Computed properties of ScInAl2N4 (P4mm)

This crystal was built from ScGaAl2N4 (P4mm; itself made from ScN by substitution) by replacing Ga by In.

Structure relaxed by PBEsol in the program VASP. Also run on that structure: the hybrid PBE0 (VASP). Relaxed separately: the machine-learned potential MACE-MPA-0+D3(BJ).

Computing times, on virtual CPUs of a shared server
Method | k-points | One run
PBEsol (VASP) | 9×9×3 | not given
SCAN (GPAW) | 9×9×3 | 4.9 min on 2 CPUs
PBE0 (VASP) | 5×5×2 | not given
MACE-MPA-0+D3(BJ) | n/a | under 1 s on 1 CPU
One run is the wall time to compute the 8-atom cell from scratch, at fixed geometry with those k-points, plus any analysis of its bands, orbitals and charges, which differs between methods.

A machine-learned potential finds that this structure, once disturbed, distorts and gains at least 142 meV per atom. The PBE0 k-mesh misses a band edge, which was reached by a step of 0.20 eV along the PBEsol bands. A review of the runs doubts the band gap from PBE0 (VASP), as the step to a band edge, which was taken from another method's bands, may not hold here.

data_ScInAl2N4
_symmetry_space_group_name_H-M 'P4mm'
_symmetry_Int_Tables_number 99
_cell_length_a 3.099
_cell_length_b 3.099
_cell_length_c 8.581
_cell_angle_alpha 90
_cell_angle_beta 90
_cell_angle_gamma 90
loop_
_atom_site_label
_atom_site_fract_x
_atom_site_fract_y
_atom_site_fract_z
N1 0 0 0.7704
N2 0.5 0.5 0.4788
N3 0 0 0.2385
N4 0.5 0.5 0.0187
Al1 0 0 0.0119
Al2 0.5 0.5 0.242
Sc1 0 0 0.4828
In1 0.5 0.5 0.7569

Property | Method and value
Band gap (eV) | PBEsol gives 0.52, PBE0 gives 2.44
Formation energy (eV/atom) | PBEsol gives −1.041, MACE-MPA-0+D3(BJ) gives −1.073
Volume per atom (Å³) | PBEsol gives 10.30, MACE-MPA-0+D3(BJ) gives 10.38
Bulk modulus (GPa) | PBEsol gives 207
Shear modulus (GPa) | PBEsol gives 141

In PBEsol the gap is indirect; the valence edge is mainly N p; the conduction edge is mainly Sc d.

At 0 K, PBEsol finds no imaginary vibration at the zone centre, though MACE-MPA-0+D3(BJ) finds it unstable, with imaginary vibration at the zone centre (down to 143i cm⁻¹).